Trigonal Ba2Ir2Zn from first principles

Ba2Ir2Zn was modelled from Ba2Rh2Zn (R-3m) by replacing Rh by Ir.

Structure relaxed by r2SCAN in our DFT code. Relaxed separately: the hybrid HSEsol (our DFT code), PBEsol (our DFT code) and the machine-learned potential SevenNet-0.

Computing times, on virtual CPUs of a shared Intel Xeon server
Method | k-points | One run
r2SCAN (our DFT code) | 9×9×9 | 4 min on 1 CPU
PBEsol (our DFT code) | 9×9×9 | 3.4 min on 1 CPU
rMS-RPBEl (VASP) | 9×9×9 | not given
r2SCAN+rVV10 (our DFT code) | 9×9×9 | 3 min on 1 CPU
HSEsol (our DFT code) | 9×9×9 | 4.7 min on 16 CPUs
SevenNet-0 | n/a | under 1 s on 1 CPU
One run is the wall time to compute the 5-atom cell from scratch, at fixed geometry with those k-points, plus any analysis of its bands, orbitals and charges, which differs between methods.

HSEsol tends to make a metal's bands too wide and its moments too large, so a GGA is often nearer to measurement. HSEsol is HSE06's screened hybrid on PBEsol in place of PBE. The density of states is a broadened average over interpolated bands, and can be 20% or more from the value at the Fermi level itself.

The crystal is trigonal (R-3m). Its primitive cell in JSON:
{"lattice_angstrom": [[-2.2482, -3.8939, 0.0], [4.4963, 0.0, 0.0], [0.0, 2.596, 9.5629]], "species": ["Zn", "Ir", "Ir", "Ba", "Ba"], "fractional": [[0.0, 0.0, 0.0], [0.6561, 0.328, 0.9841], [0.3439, 0.672, 0.0159], [0.8517, 0.4259, 0.2776], [0.1483, 0.5741, 0.7224]]}

Property | r2SCAN | HSEsol | PBEsol | SevenNet-0
Formation energy (eV/atom) | −0.287 | n/a | −0.177 | −0.330
Volume per atom (Å³) | 33.49 | 32.86 | 32.67 | 36.74
Density of states at E_F (states/eV per atom) | 0.63 | 0.43 | 0.71 | n/a
Highest phonon at Γ (cm⁻¹) | 225 | n/a | 233 | 224

It has no band gap in r2SCAN, and the states at the Fermi level are mainly Ir d, Ba d and Ba s. It has none in HSEsol either.

At 0 K, r2SCAN finds no imaginary vibration at the zone centre, though PBEsol finds almost no stiffness against one strain.